Relaxed structures: YScO3

One point defect at a time was put into YScO3: O vacancy (site 1 of 2); O vacancy (site 2 of 2); Sc vacancy (site 2 of 2). The perfect cell has 30 atoms. Its lattice was held, and the atoms relaxed.

YScO3 (R3), relaxed in r2SCAN+D3(BJ)-ATM:
{"group": "R3", "cell": {"a": 5.651, "c": 14.638}, "sites": [["O", "9b", 0.0404, 0.3691, 0.2578], ["O", "9b", 0.0646, 0.6933, 0.073], ["Sc", "3a", 0, 0, 0.3001], ["Sc", "3a", 0, 0, 0.5009], ["Y", "3a", 0, 0, 0.7115], ["Y", "3a", 0, 0, 0.995]]}

A neutral O vacancy (site 1 of 2) in YScO3 (R3), 30-atom cell, relaxed in HSE06:
29
Lattice="5.6507 0 0 -2.8254 4.8937 0 0 0 14.7328" pbc="T T T"
Y 2.824 1.631 0.622
O 0.687 1.816 1.073
O -1.594 3.387 1.072
O 0.902 4.58 1.078
Sc -0.002 3.246 2.471
O -0.82 1.809 3.815
O 1.673 3.245 3.817
O -0.844 4.647 3.834
Sc 2.83 4.877 4.403
Y 2.836 1.578 4.825
Y 0.058 3.224 5.562
O 4.081 0.106 5.974
O 0.916 1.261 5.97
Sc -0.006 0.025 7.392
O 1.657 0.05 8.72
O 4.801 1.449 8.729
O 1.997 3.469 8.717
Sc 2.819 1.663 9.33
Y -0.011 3.29 9.75
Y -0.009 0.027 10.463
O 3.504 0.214 10.89
O 1.226 1.782 10.892
O 3.719 2.971 10.89
Sc 2.819 1.646 12.278
O 2.009 0.182 13.628
O 4.489 1.658 13.627
O 1.968 3.069 13.63
Sc -0.004 3.267 14.261
Y 5.648 0.001 14.661

A neutral O vacancy (site 1 of 2) in YScO3 (R3), 30-atom cell, relaxed in PBEsol:
29
Lattice="5.6311 0 0 -2.8155 4.8767 0 0 0 14.6292" pbc="T T T"
Y 2.812 1.628 0.633
O 0.677 1.806 1.071
O -1.592 3.386 1.071
O 0.906 4.566 1.077
Sc -0.001 3.239 2.454
O -0.813 1.814 3.795
O 1.668 3.237 3.791
O -0.837 4.631 3.813
Sc -2.808 4.868 4.353
Y 2.83 1.574 4.783
Y 0.074 3.213 5.533
O 4.068 0.12 5.936
O 0.924 1.245 5.93
Sc -0.009 0.027 7.335
O 1.986 3.453 8.648
O 1.649 0.042 8.651
O 4.783 1.435 8.669
Sc 2.805 1.654 9.25
Y -0.013 3.274 9.678
Y -0.012 0.021 10.39
O 3.486 0.203 10.817
O 1.219 1.776 10.814
O 3.709 2.954 10.814
Sc 2.807 1.638 12.19
O 2.004 0.184 13.536
O 4.468 1.657 13.535
O 1.958 3.055 13.536
Sc -0.007 3.257 14.156
Y 5.626 0.003 14.552

A neutral O vacancy (site 1 of 2) in YScO3 (R3), 30-atom cell, relaxed in r2SCAN:
29
Lattice="5.6617 0 0 -2.8309 4.9032 0 0 0 14.6948" pbc="T T T"
Y 2.829 1.638 0.644
O 0.685 1.817 1.077
O -1.598 3.402 1.076
O 0.909 4.591 1.082
Sc -0.001 3.255 2.467
O -0.823 1.819 3.805
O 1.68 3.251 3.8
O -0.844 4.658 3.824
Sc 2.836 4.889 4.373
Y 2.841 1.585 4.81
Y 0.057 3.232 5.563
O 4.088 0.11 5.962
O 0.921 1.262 5.958
Sc -0.006 0.022 7.365
O 1.663 0.045 8.689
O 4.807 1.449 8.701
O 1.998 3.468 8.684
Sc 2.823 1.662 9.293
Y -0.011 3.293 9.726
Y -0.01 0.024 10.442
O 3.509 0.208 10.867
O 1.228 1.784 10.866
O 3.728 2.973 10.864
Sc 2.824 1.648 12.248
O 2.016 0.182 13.593
O 4.498 1.667 13.591
O 1.969 3.074 13.595
Sc -0.005 3.276 14.217
Y 5.658 0.004 14.62

A neutral O vacancy (site 1 of 2) in YScO3 (R3), 30-atom cell, relaxed in r2SCAN+D3(BJ)-ATM:
29
Lattice="5.6514 0 0 -2.8257 4.8943 0 0 0 14.6383" pbc="T T T"
Y 2.824 1.635 0.652
O 0.682 1.812 1.077
O -1.596 3.398 1.074
O 0.911 4.583 1.081
Sc -0.001 3.251 2.46
O -0.827 1.818 3.789
O 1.677 3.246 3.783
O -0.844 4.654 3.808
Sc 2.829 4.882 4.349
Y 2.834 1.587 4.796
Y 0.05 3.229 5.552
O 4.077 0.112 5.943
O 0.919 1.262 5.937
Sc -0.005 0.016 7.334
O 1.995 3.458 8.645
O 1.662 0.042 8.651
O 4.8 1.447 8.662
Sc 2.82 1.657 9.251
Y -0.009 3.285 9.688
Y -0.008 0.023 10.409
O 3.504 0.204 10.826
O 1.226 1.781 10.826
O 3.724 2.967 10.824
Sc 2.82 1.644 12.202
O 2.012 0.181 13.537
O 4.492 1.662 13.535
O 1.966 3.068 13.541
Sc -0.004 3.269 14.157
Y 5.649 0.004 14.562

A neutral O vacancy (site 2 of 2) in YScO3 (R3), 30-atom cell, relaxed in HSE06:
29
Lattice="5.6507 0 0 -2.8254 4.8937 0 0 0 14.7328" pbc="T T T"
Y 2.817 1.624 0.64
O 0.68 1.814 1.072
O -1.601 3.379 1.063
O 0.895 4.571 1.065
Sc -0.024 3.262 2.484
O -0.855 1.821 3.799
O 1.629 3.295 3.797
O -0.889 4.701 3.802
Sc 5.607 0.013 4.422
Y 2.776 1.644 4.834
Y -0.055 3.285 5.577
O 4.031 0.147 5.959
O 0.862 1.33 5.979
O 3.452 3.462 5.964
Sc 5.593 0.004 7.352
O -0.785 1.422 8.731
O 2.07 3.458 8.741
Sc 2.933 1.689 9.353
Y 0.083 3.235 9.763
Y -2.785 4.882 10.501
O 3.531 0.18 10.869
O 1.289 1.734 10.872
O 3.787 2.934 10.899
Sc 2.847 1.609 12.297
O 2.011 0.167 13.621
O 4.496 1.64 13.628
O 1.974 3.05 13.622
Sc 0.001 3.253 14.27
Y 2.821 4.884 14.668

A neutral O vacancy (site 2 of 2) in YScO3 (R3), 30-atom cell, relaxed in PBEsol:
29
Lattice="5.6311 0 0 -2.8155 4.8767 0 0 0 14.6292" pbc="T T T"
Y 2.802 1.617 0.636
O 0.671 1.802 1.065
O -1.6 3.371 1.057
O 0.894 4.553 1.059
Sc -0.024 3.249 2.466
O -0.844 1.814 3.781
O 1.626 3.283 3.77
O -0.884 4.679 3.778
Sc 5.592 0.008 4.387
Y 2.769 1.636 4.792
Y -0.054 3.269 5.555
O 4.017 0.15 5.923
O 0.873 1.321 5.948
O 3.436 3.441 5.932
Sc 5.567 0.004 7.301
O -0.774 1.417 8.666
O 2.063 3.453 8.678
Sc 2.934 1.698 9.277
Y 0.087 3.225 9.69
Y -2.777 4.869 10.449
O 3.507 0.181 10.783
O 1.281 1.737 10.793
O 3.781 2.924 10.825
Sc 2.835 1.604 12.204
O 2.001 0.166 13.518
O 4.476 1.635 13.527
O 1.963 3.037 13.521
Sc -0.003 3.241 14.158
Y 2.807 4.866 14.557

A neutral O vacancy (site 2 of 2) in YScO3 (R3), 30-atom cell, relaxed in r2SCAN:
29
Lattice="5.6617 0 0 -2.8309 4.9032 0 0 0 14.6948" pbc="T T T"
Y 2.82 1.627 0.644
O 0.679 1.815 1.07
O -1.606 3.387 1.061
O 0.898 4.58 1.063
Sc -0.023 3.267 2.477
O -0.85 1.82 3.79
O 1.638 3.302 3.784
O -0.891 4.707 3.79
Sc 5.622 0.009 4.405
Y 2.785 1.645 4.817
Y -0.052 3.287 5.582
O 4.039 0.148 5.95
O 0.873 1.329 5.971
O 3.46 3.461 5.959
Sc 5.605 0.003 7.34
O -0.786 1.428 8.703
O 2.071 3.467 8.714
Sc 2.939 1.697 9.316
Y 0.08 3.245 9.738
Y -2.793 4.896 10.501
O 3.529 0.183 10.839
O 1.288 1.745 10.846
O 3.798 2.941 10.877
Sc 2.851 1.614 12.259
O 2.011 0.165 13.575
O 4.506 1.644 13.583
O 1.974 3.058 13.578
Sc -0.002 3.259 14.217
Y 2.825 4.893 14.627

A neutral O vacancy (site 2 of 2) in YScO3 (R3), 30-atom cell, relaxed in r2SCAN+D3(BJ)-ATM:
29
Lattice="5.6514 0 0 -2.8257 4.8943 0 0 0 14.6383" pbc="T T T"
Y 2.817 1.623 0.651
O 0.678 1.811 1.067
O -1.602 3.383 1.059
O 0.899 4.571 1.061
Sc -0.021 3.26 2.467
O -0.849 1.813 3.769
O 1.639 3.294 3.767
O -0.887 4.698 3.774
Sc 5.614 0.008 4.385
Y 2.784 1.641 4.798
Y -0.048 3.281 5.57
O 4.035 0.148 5.93
O 0.875 1.326 5.948
O 3.457 3.451 5.941
Sc 5.602 0.003 7.316
O -0.789 1.427 8.665
O 2.062 3.46 8.676
Sc 2.926 1.692 9.275
Y 0.073 3.242 9.695
Y -2.792 4.889 10.472
O 3.515 0.182 10.797
O 1.279 1.747 10.807
O 3.789 2.937 10.837
Sc 2.843 1.614 12.212
O 2.006 0.164 13.519
O 4.5 1.64 13.527
O 1.971 3.055 13.522
Sc -0.001 3.253 14.156
Y 2.821 4.884 14.57

A neutral Sc vacancy (site 2 of 2) in YScO3 (R3), 30-atom cell, spin-polarized, relaxed in HSE06:
29
Lattice="5.6507 0 0 -2.8254 4.8937 0 0 0 14.7328" pbc="T T T"
Y 2.825 1.631 0.549
O 0.681 1.809 1.001
O -1.599 3.399 1.001
O 0.918 4.579 1.001
Sc 0 3.262 2.251
O -1.019 2.157 3.789
O 1.467 2.933 3.789
O -0.448 4.698 3.789
Y 2.825 1.631 5.214
Y 0 3.262 5.703
O 3.915 0.102 6.215
O 0.956 1.452 6.215
O 3.604 3.34 6.215
Sc 0 0 7.291
O 1.666 0.024 8.734
O 4.797 1.431 8.734
O 2.013 3.439 8.734
Sc 2.825 1.631 9.288
Y 0 3.262 9.718
Y 0 0 10.385
O 3.514 0.181 10.894
O 1.225 1.76 10.894
O 3.737 2.953 10.894
Sc 2.825 1.631 12.19
O 2.016 0.177 13.591
O 4.49 1.657 13.591
O 1.971 3.06 13.591
Sc 0 3.262 14.102
Y 0 0 14.566

A neutral Sc vacancy (site 2 of 2) in YScO3 (R3), 30-atom cell, spin-polarized, relaxed in PBEsol:
29
Lattice="5.6311 0 0 -2.8155 4.8767 0 0 0 14.6292" pbc="T T T"
Y 2.816 1.626 0.575
O 0.679 1.808 0.966
O -1.589 3.385 0.966
O 0.911 4.561 0.966
Sc 0 3.251 2.293
O -1.097 2.295 3.77
O 1.377 2.779 3.77
O -0.279 4.679 3.77
Y 2.816 1.626 5.038
Y 0 3.251 5.566
O 3.873 0.127 6.237
O 0.989 1.459 6.237
O 3.584 3.291 6.237
Sc 0 0 7.274
O 1.639 0.031 8.684
O 4.785 1.404 8.684
O 2.022 3.442 8.684
Sc 2.816 1.626 9.222
Y 0 3.251 9.627
Y 0 0 10.372
O 3.484 0.174 10.798
O 1.224 1.773 10.798
O 3.739 2.93 10.798
Sc 2.816 1.626 12.138
O 2.003 0.18 13.464
O 4.474 1.645 13.464
O 1.97 3.052 13.464
Sc 0 3.251 14.022
Y 0 0 14.473

A neutral Sc vacancy (site 2 of 2) in YScO3 (R3), 30-atom cell, spin-polarized, relaxed in r2SCAN:
29
Lattice="5.6617 0 0 -2.8309 4.9032 0 0 0 14.6948" pbc="T T T"
Y 2.831 1.634 0.585
O 0.682 1.813 0.995
O -1.601 3.406 0.995
O 0.92 4.587 0.995
Sc 0 3.269 2.287
O -1.04 2.204 3.788
O 1.442 2.901 3.788
O -0.402 4.702 3.788
Y 2.831 1.634 5.101
Y 0 3.269 5.635
O 3.914 0.121 6.218
O 0.979 1.453 6.218
O 3.6 3.329 6.218
Sc 0 0 7.291
O 1.66 0.029 8.705
O 4.806 1.424 8.705
O 2.026 3.451 8.705
Sc 2.831 1.634 9.259
Y 0 3.269 9.683
Y 0 0 10.399
O 3.513 0.178 10.857
O 1.229 1.772 10.857
O 3.751 2.953 10.857
Sc 2.831 1.634 12.181
O 2.019 0.177 13.542
O 4.499 1.659 13.542
O 1.975 3.066 13.542
Sc 0 3.269 14.078
Y 0 0 14.54

A neutral Sc vacancy (site 2 of 2) in YScO3 (R3), 30-atom cell, spin-polarized, relaxed in r2SCAN+D3(BJ)-ATM:
29
Lattice="5.6514 0 0 -2.8257 4.8943 0 0 0 14.6383" pbc="T T T"
Y 2.826 1.631 0.588
O 0.68 1.808 0.994
O -1.6 3.401 0.994
O 0.919 4.579 0.994
Sc 0 3.263 2.281
O -1.02 2.182 3.777
O 1.446 2.92 3.777
O -0.426 4.687 3.777
Y 2.826 1.631 5.069
Y 0 3.263 5.624
O 3.904 0.127 6.196
O 0.984 1.449 6.196
O 3.589 3.318 6.196
Sc 0 0 7.262
O 1.658 0.027 8.668
O 4.799 1.422 8.668
O 2.021 3.445 8.668
Sc 2.826 1.631 9.215
Y 0 3.263 9.645
Y 0 0 10.365
O 3.505 0.176 10.815
O 1.225 1.771 10.815
O 3.746 2.948 10.815
Sc 2.826 1.631 12.133
O 2.013 0.176 13.486
O 4.492 1.655 13.486
O 1.972 3.063 13.486
Sc 0 3.263 14.019
Y 0 0 14.484
